Relaxed structures: Ag3Cu2

In Ag3Cu2, one Cu atom in 16 (next to 3 Ag and 9 Cu) was replaced by Fe or Zn. All runs used one cell of 40 atoms, in which the atoms and the lattice relaxed.

Ag3Cu2 (R-3m), relaxed in r2SCAN:
{"group": "R-3m", "cell": {"a": 2.804, "c": 66.587}, "sites": [["Ag", "6c", 0, 0, 0.1484], ["Ag", "6c", 0, 0, 0.2582], ["Ag", "6c", 0, 0, 0.4452], ["Cu", "6c", 0, 0, 0.0426], ["Cu", "6c", 0, 0, 0.3476]]}

Ag3Cu2 (R-3m), relaxed in PBEsol:
{"group": "R-3m", "cell": {"a": 2.777, "c": 65.977}, "sites": [["Ag", "6c", 0, 0, 0.1485], ["Ag", "6c", 0, 0, 0.2576], ["Ag", "6c", 0, 0, 0.4455], ["Cu", "6c", 0, 0, 0.0431], ["Cu", "6c", 0, 0, 0.3478]]}

Fe substituting for Cu (next to 3 Ag and 9 Cu) in Ag3Cu2 (R-3m), 1 in 16, spin-polarized, relaxed in r2SCAN:
{"group": "R3m", "cell": {"a": 5.618, "c": 66.518}, "sites": [["Ag", "3a", 0, 0, 0.0549], ["Ag", "3a", 0, 0, 0.2418], ["Ag", "3a", 0, 0, 0.3516], ["Ag", "3a", 0, 0, 0.6484], ["Ag", "3a", 0, 0, 0.7579], ["Ag", "3a", 0, 0, 0.9453], ["Ag", "9b", 0, 0.5, 0.3516], ["Ag", "9b", 0.0001, 0.5, 0.7583], ["Ag", "9b", 0.0001, 0.5001, 0.9452], ["Ag", "9b", 0.0003, 0.5001, 0.0549], ["Ag", "9b", 0.1667, 0.3335, 0.9818], ["Ag", "9b", 0.1669, 0.3339, 0.5754], ["Cu", "3a", 0, 0, 0.1517], ["Cu", "3a", 0, 0, 0.4574], ["Cu", "3a", 0, 0, 0.8477], ["Cu", "9b", 0.0004, 0.5002, 0.1525], ["Cu", "9b", 0.0009, 0.5005, 0.5427], ["Cu", "9b", 0.0049, 0.5025, 0.4573], ["Cu", "9b", 0.0077, 0.5039, 0.8474], ["Fe", "3a", 0, 0, 0.5421]]}

Fe substituting for Cu (next to 3 Ag and 9 Cu) in Ag3Cu2 (R-3m), 1 in 16, spin-polarized, relaxed in PBEsol:
{"group": "R3m", "cell": {"a": 5.558, "c": 65.975}, "sites": [["Ag", "3a", 0, 0, 0.1485], ["Ag", "3a", 0, 0, 0.2577], ["Ag", "3a", 0, 0, 0.4455], ["Ag", "3a", 0, 0, 0.5544], ["Ag", "3a", 0, 0, 0.7425], ["Ag", "3a", 0, 0, 0.8515], ["Ag", "9b", 0.0002, 0.5001, 0.8515], ["Ag", "9b", 0.0004, 0.5002, 0.2576], ["Ag", "9b", 0.1667, 0.3334, 0.8878], ["Ag", "9b", 0.1667, 0.3334, 0.4818], ["Ag", "9b", 0.1668, 0.3335, 0.0756], ["Ag", "9b", 0.1668, 0.3335, 0.7788], ["Cu", "3a", 0, 0, 0.0431], ["Cu", "3a", 0, 0, 0.3481], ["Cu", "3a", 0, 0, 0.6522], ["Cu", "9b", 0.0002, 0.5001, 0.3477], ["Cu", "9b", 0.0004, 0.5002, 0.9569], ["Cu", "9b", 0.1672, 0.3344, 0.9857], ["Cu", "9b", 0.1678, 0.3356, 0.3765], ["Fe", "3a", 0, 0, 0.9571]]}

Zn substituting for Cu (next to 3 Ag and 9 Cu) in Ag3Cu2 (R-3m), 1 in 16, relaxed in r2SCAN:
{"group": "R3m", "cell": {"a": 5.617, "c": 66.567}, "sites": [["Ag", "3a", 0, 0, 0.1486], ["Ag", "3a", 0, 0, 0.258], ["Ag", "3a", 0, 0, 0.4454], ["Ag", "3a", 0, 0, 0.5549], ["Ag", "3a", 0, 0, 0.7419], ["Ag", "3a", 0, 0, 0.8517], ["Ag", "9b", 0.0001, 0.5, 0.4453], ["Ag", "9b", 0.0001, 0.5, 0.5549], ["Ag", "9b", 0.1667, 0.3334, 0.5915], ["Ag", "9b", 0.1667, 0.3334, 0.185], ["Ag", "9b", 0.1667, 0.3334, 0.4819], ["Ag", "9b", 0.1671, 0.3341, 0.0754], ["Cu", "3a", 0, 0, 0.3474], ["Cu", "3a", 0, 0, 0.6519], ["Cu", "3a", 0, 0, 0.9574], ["Cu", "9b", 0.001, 0.5005, 0.0426], ["Cu", "9b", 0.002, 0.501, 0.9572], ["Cu", "9b", 0.0059, 0.503, 0.3472], ["Cu", "9b", 0.1668, 0.3337, 0.9856], ["Zn", "3a", 0, 0, 0.0425]]}

Zn substituting for Cu (next to 3 Ag and 9 Cu) in Ag3Cu2 (R-3m), 1 in 16, relaxed in PBEsol:
{"group": "R3m", "cell": {"a": 5.56, "c": 66.077}, "sites": [["Ag", "3a", 0, 0, 0.1487], ["Ag", "3a", 0, 0, 0.2575], ["Ag", "3a", 0, 0, 0.4458], ["Ag", "3a", 0, 0, 0.5546], ["Ag", "3a", 0, 0, 0.7425], ["Ag", "3a", 0, 0, 0.8516], ["Ag", "9b", 0.0001, 0.5, 0.4457], ["Ag", "9b", 0.0001, 0.5, 0.5545], ["Ag", "9b", 0.1667, 0.3334, 0.5909], ["Ag", "9b", 0.1667, 0.3334, 0.1849], ["Ag", "9b", 0.1667, 0.3334, 0.482], ["Ag", "9b", 0.1671, 0.3341, 0.076], ["Cu", "3a", 0, 0, 0.3476], ["Cu", "3a", 0, 0, 0.6518], ["Cu", "3a", 0, 0, 0.9568], ["Cu", "9b", 0.0006, 0.5003, 0.0431], ["Cu", "9b", 0.0014, 0.5007, 0.9567], ["Cu", "9b", 0.0048, 0.5024, 0.3474], ["Cu", "9b", 0.1668, 0.3337, 0.9854], ["Zn", "3a", 0, 0, 0.0431]]}
